Relaxed structures: MgTiAuAg

In MgTiAuAg, every Ag atom was replaced by Li, Cu or Pd. Each began in the structure of MgTiAuAg, and the atoms and the lattice relaxed within its symmetry.

MgTiAuAg (F-43m), relaxed in rVV10 (VASP):
{"group": "F-43m", "cell": {"a": 6.582}, "sites": [["Ag", "4c", 0.25, 0.25, 0.25], ["Au", "4d", 0.25, 0.25, 0.75], ["Mg", "4a", 0, 0, 0], ["Ti", "4b", 0, 0, 0.5]]}

MgTiAuAg (F-43m), relaxed in TM (VASP):
{"group": "F-43m", "cell": {"a": 6.467}, "sites": [["Ag", "4c", 0.25, 0.25, 0.25], ["Au", "4d", 0.25, 0.25, 0.75], ["Mg", "4a", 0, 0, 0], ["Ti", "4b", 0, 0, 0.5]]}

MgTiAuAg (F-43m), relaxed in r2SCAN+SOC (VASP):
{"group": "F-43m", "cell": {"a": 6.488}, "sites": [["Ag", "4c", 0.25, 0.25, 0.25], ["Au", "4d", 0.25, 0.25, 0.75], ["Mg", "4a", 0, 0, 0], ["Ti", "4b", 0, 0, 0.5]]}

MgTiAuLi (F-43m), relaxed in PBEsol (our DFT code):
{"group": "F-43m", "cell": {"a": 6.342}, "sites": [["Au", "4d", 0.25, 0.25, 0.75], ["Li", "4c", 0.25, 0.25, 0.25], ["Mg", "4a", 0, 0, 0], ["Ti", "4b", 0, 0, 0.5]]}

MgTiAuLi (F-43m), relaxed in rVV10 (VASP):
{"group": "F-43m", "cell": {"a": 6.444}, "sites": [["Au", "4d", 0.25, 0.25, 0.75], ["Li", "4c", 0.25, 0.25, 0.25], ["Mg", "4a", 0, 0, 0], ["Ti", "4b", 0, 0, 0.5]]}

MgTiAuLi (F-43m), relaxed in TM (VASP):
{"group": "F-43m", "cell": {"a": 6.346}, "sites": [["Au", "4d", 0.25, 0.25, 0.75], ["Li", "4c", 0.25, 0.25, 0.25], ["Mg", "4a", 0, 0, 0], ["Ti", "4b", 0, 0, 0.5]]}

MgTiAuLi (F-43m), relaxed in r2SCAN+SOC (VASP):
{"group": "F-43m", "cell": {"a": 6.364}, "sites": [["Au", "4d", 0.25, 0.25, 0.75], ["Li", "4c", 0.25, 0.25, 0.25], ["Mg", "4a", 0, 0, 0], ["Ti", "4b", 0, 0, 0.5]]}

MgTiAuCu (F-43m), relaxed in PBEsol (our DFT code):
{"group": "F-43m", "cell": {"a": 6.289}, "sites": [["Au", "4d", 0.25, 0.25, 0.75], ["Cu", "4c", 0.25, 0.25, 0.25], ["Mg", "4a", 0, 0, 0], ["Ti", "4b", 0, 0, 0.5]]}

MgTiAuCu (F-43m), relaxed in rVV10 (VASP):
{"group": "F-43m", "cell": {"a": 6.405}, "sites": [["Au", "4d", 0.25, 0.25, 0.75], ["Cu", "4c", 0.25, 0.25, 0.25], ["Mg", "4a", 0, 0, 0], ["Ti", "4b", 0, 0, 0.5]]}

MgTiAuCu (F-43m), relaxed in TM (VASP):
{"group": "F-43m", "cell": {"a": 6.291}, "sites": [["Au", "4d", 0.25, 0.25, 0.75], ["Cu", "4c", 0.25, 0.25, 0.25], ["Mg", "4a", 0, 0, 0], ["Ti", "4b", 0, 0, 0.5]]}

MgTiAuCu (F-43m), relaxed in r2SCAN+SOC (VASP):
{"group": "F-43m", "cell": {"a": 6.314}, "sites": [["Au", "4d", 0.25, 0.25, 0.75], ["Cu", "4c", 0.25, 0.25, 0.25], ["Mg", "4a", 0, 0, 0], ["Ti", "4b", 0, 0, 0.5]]}

MgTiAuPd (F-43m), relaxed in PBEsol (our DFT code):
{"group": "F-43m", "cell": {"a": 6.361}, "sites": [["Au", "4d", 0.25, 0.25, 0.75], ["Mg", "4a", 0, 0, 0], ["Pd", "4c", 0.25, 0.25, 0.25], ["Ti", "4b", 0, 0, 0.5]]}

MgTiAuPd (F-43m), relaxed in rVV10 (VASP):
{"group": "F-43m", "cell": {"a": 6.484}, "sites": [["Au", "4d", 0.25, 0.25, 0.75], ["Mg", "4a", 0, 0, 0], ["Pd", "4c", 0.25, 0.25, 0.25], ["Ti", "4b", 0, 0, 0.5]]}

MgTiAuPd (F-43m), relaxed in TM (VASP):
{"group": "F-43m", "cell": {"a": 6.373}, "sites": [["Au", "4d", 0.25, 0.25, 0.75], ["Mg", "4a", 0, 0, 0], ["Pd", "4c", 0.25, 0.25, 0.25], ["Ti", "4b", 0, 0, 0.5]]}

MgTiAuPd (F-43m), relaxed in r2SCAN+SOC (VASP):
{"group": "F-43m", "cell": {"a": 6.39}, "sites": [["Au", "4d", 0.25, 0.25, 0.75], ["Mg", "4a", 0, 0, 0], ["Pd", "4c", 0.25, 0.25, 0.25], ["Ti", "4b", 0, 0, 0.5]]}

MgTiAuCu (F-43m), held on the lattice of MgTiAuAg, relaxed in r2SCAN (our DFT code):
{"group": "F-43m", "cell": {"a": 6.497}, "sites": [["Au", "4d", 0.25, 0.25, 0.75], ["Cu", "4c", 0.25, 0.25, 0.25], ["Mg", "4a", 0, 0, 0], ["Ti", "4b", 0, 0, 0.5]]}

MgTiAuCu (F-43m), held on the lattice of MgTiAuAg, relaxed in PBEsol (our DFT code):
{"group": "F-43m", "cell": {"a": 6.457}, "sites": [["Au", "4d", 0.25, 0.25, 0.75], ["Cu", "4c", 0.25, 0.25, 0.25], ["Mg", "4a", 0, 0, 0], ["Ti", "4b", 0, 0, 0.5]]}

MgTiAuCu (F-43m), held on the lattice of MgTiAuAg, relaxed in rVV10 (VASP):
{"group": "F-43m", "cell": {"a": 6.582}, "sites": [["Au", "4d", 0.25, 0.25, 0.75], ["Cu", "4c", 0.25, 0.25, 0.25], ["Mg", "4a", 0, 0, 0], ["Ti", "4b", 0, 0, 0.5]]}

MgTiAuCu (F-43m), held on the lattice of MgTiAuAg, relaxed in TM (VASP):
{"group": "F-43m", "cell": {"a": 6.467}, "sites": [["Au", "4d", 0.25, 0.25, 0.75], ["Cu", "4c", 0.25, 0.25, 0.25], ["Mg", "4a", 0, 0, 0], ["Ti", "4b", 0, 0, 0.5]]}

MgTiAuCu (F-43m), held on the lattice of MgTiAuAg, relaxed in r2SCAN+SOC (VASP):
{"group": "F-43m", "cell": {"a": 6.488}, "sites": [["Au", "4d", 0.25, 0.25, 0.75], ["Cu", "4c", 0.25, 0.25, 0.25], ["Mg", "4a", 0, 0, 0], ["Ti", "4b", 0, 0, 0.5]]}
